Relaxed structures: Mg2AuAg

Biaxial strain was applied to Mg2AuAg in the (111) plane. Positive strain is tensile. The atoms and the rest of the lattice relaxed, so that the only stress is the imposed one.

Mg2AuAg (Fm-3m), relaxed in LDA (Quantum ESPRESSO):
{"group": "Fm-3m", "cell": {"a": 6.439}, "sites": [["Ag", "4b", 0, 0, 0.5], ["Au", "4a", 0, 0, 0], ["Mg", "8c", 0.25, 0.25, 0.25]]}

Mg2AuAg (Fm-3m), -3% biaxial strain in the (111) plane, relaxed in LDA (Quantum ESPRESSO):
{"group": "R-3m", "cell": {"a": 4.416, "c": 11.388}, "sites": [["Ag", "3b", 0, 0, 0.5], ["Au", "3a", 0, 0, 0], ["Mg", "6c", 0, 0, 0.2502]]}

Mg2AuAg (Fm-3m), -1.5% biaxial strain in the (111) plane, relaxed in LDA (Quantum ESPRESSO):
{"group": "R-3m", "cell": {"a": 4.485, "c": 11.262}, "sites": [["Ag", "3b", 0, 0, 0.5], ["Au", "3a", 0, 0, 0], ["Mg", "6c", 0, 0, 0.2501]]}

Mg2AuAg (Fm-3m), +1.5% biaxial strain in the (111) plane, relaxed in LDA (Quantum ESPRESSO):
{"group": "R-3m", "cell": {"a": 4.621, "c": 11.049}, "sites": [["Ag", "3b", 0, 0, 0.5], ["Au", "3a", 0, 0, 0], ["Mg", "6c", 0, 0, 0.2499]]}

Mg2AuAg (Fm-3m), +3% biaxial strain in the (111) plane, relaxed in LDA (Quantum ESPRESSO):
{"group": "R-3m", "cell": {"a": 4.689, "c": 10.973}, "sites": [["Ag", "3b", 0, 0, 0.5], ["Au", "3a", 0, 0, 0], ["Mg", "6c", 0, 0, 0.2499]]}

Mg2AuAg (Fm-3m), +3% biaxial strain in the (111) plane, other dimensions held, relaxed in LDA (Quantum ESPRESSO):
{"group": "R-3m", "cell": {"a": 4.689, "c": 11.152}, "sites": [["Ag", "3b", 0, 0, 0.5], ["Au", "3a", 0, 0, 0], ["Mg", "6c", 0, 0, 0.2499]]}
